Relaxed structures: SrRhGa6

One point defect at a time was put into SrRhGa6: Ga vacancy (9-fold site); Sr vacancy; Rh interstitial. The perfect cell has 32 atoms. Its lattice was held, and the atoms relaxed.

A neutral Ga vacancy (9-fold site) in SrRhGa6 (P4/mmm), 32-atom cell, relaxed in r2SCAN:
{"group": "Imm2", "cell": {"a": 8.636, "b": 8.636, "c": 16.407}, "sites": [["Ga", "2a", 0, 0, 0.0817], ["Ga", "2a", 0, 0, 0.5676], ["Ga", "2a", 0, 0, 0.9176], ["Ga", "2b", 0, 0.5, 0.0831], ["Ga", "2b", 0, 0.5, 0.4185], ["Ga", "2b", 0, 0.5, 0.5826], ["Ga", "2b", 0, 0.5, 0.914], ["Ga", "4d", 0, 0.2413, 0.3316], ["Ga", "4d", 0, 0.2464, 0.6736], ["Ga", "4d", 0, 0.248, 0.1775], ["Ga", "4d", 0, 0.2492, 0.8247], ["Ga", "8e", 0.2477, 0.2461, 0.4184], ["Ga", "8e", 0.2489, 0.2513, 0.5823], ["Rh", "4c", 0.2402, 0.5, 0.0021], ["Rh", "4c", 0.2498, 0, 0.9993], ["Sr", "4c", 0.2468, 0.5, 0.7484], ["Sr", "4c", 0.248, 0.5, 0.25]]}

A neutral Ga vacancy (9-fold site) in SrRhGa6 (P4/mmm), 32-atom cell, relaxed in PBEsol:
{"group": "Imm2", "cell": {"a": 8.563, "b": 8.563, "c": 16.419}, "sites": [["Ga", "2a", 0, 0, 0.0821], ["Ga", "2a", 0, 0, 0.5624], ["Ga", "2a", 0, 0, 0.917], ["Ga", "2b", 0, 0.5, 0.0866], ["Ga", "2b", 0, 0.5, 0.4176], ["Ga", "2b", 0, 0.5, 0.5826], ["Ga", "2b", 0, 0.5, 0.9128], ["Ga", "4d", 0, 0.2346, 0.3323], ["Ga", "4d", 0, 0.2438, 0.6729], ["Ga", "4d", 0, 0.2472, 0.1797], ["Ga", "4d", 0, 0.2484, 0.8231], ["Ga", "8e", 0.2486, 0.2455, 0.4184], ["Ga", "8e", 0.2497, 0.2488, 0.0828], ["Rh", "4c", 0.2362, 0.5, 0.0026], ["Rh", "4c", 0.2495, 0, 0.9992], ["Sr", "4c", 0.245, 0.5, 0.7475], ["Sr", "4c", 0.2469, 0.5, 0.251]]}

A neutral Sr vacancy in SrRhGa6 (P4/mmm), 32-atom cell, relaxed in r2SCAN:
{"group": "I4/mmm", "cell": {"a": 8.636, "c": 16.407}, "sites": [["Ga", "16m", 0.2417, 0.2417, 0.0751], ["Ga", "16n", 0, 0.2445, 0.171], ["Ga", "16n", 0, 0.2545, 0.3355], ["Rh", "4d", 0, 0.5, 0.25], ["Rh", "4e", 0, 0, 0.2585], ["Sr", "2b", 0, 0, 0.5], ["Sr", "4c", 0, 0.5, 0]]}

A neutral Sr vacancy in SrRhGa6 (P4/mmm), 32-atom cell, relaxed in PBEsol:
{"group": "I4/mmm", "cell": {"a": 8.563, "c": 16.419}, "sites": [["Ga", "16m", 0.2405, 0.2405, 0.0745], ["Ga", "16n", 0, 0.2447, 0.1716], ["Ga", "16n", 0, 0.2548, 0.3366], ["Rh", "4d", 0, 0.5, 0.25], ["Rh", "4e", 0, 0, 0.2592], ["Sr", "2b", 0, 0, 0.5], ["Sr", "4c", 0, 0.5, 0]]}

A neutral Rh interstitial in SrRhGa6 (P4/mmm), 32-atom cell, relaxed in r2SCAN:
{"group": "I4/mmm", "cell": {"a": 8.636, "c": 16.407}, "sites": [["Ga", "4e", 0, 0, 0.1731], ["Ga", "4e", 0, 0, 0.327], ["Ga", "8g", 0, 0.5, 0.1755], ["Ga", "16n", 0, 0.2488, 0.0817], ["Ga", "16n", 0, 0.2592, 0.4146], ["Rh", "2b", 0, 0, 0.5], ["Rh", "8h", 0.2453, 0.2453, 0.5], ["Sr", "8f", 0.25, 0.25, 0.25]]}

A neutral Rh interstitial in SrRhGa6 (P4/mmm), 32-atom cell, relaxed in PBEsol:
{"group": "I4/mmm", "cell": {"a": 8.563, "c": 16.419}, "sites": [["Ga", "4e", 0, 0, 0.1742], ["Ga", "4e", 0, 0, 0.3266], ["Ga", "8g", 0, 0.5, 0.1761], ["Ga", "16n", 0, 0.2483, 0.0819], ["Ga", "16n", 0, 0.2596, 0.4142], ["Rh", "2b", 0, 0, 0.5], ["Rh", "8h", 0.2451, 0.2451, 0.5], ["Sr", "8f", 0.25, 0.25, 0.25]]}
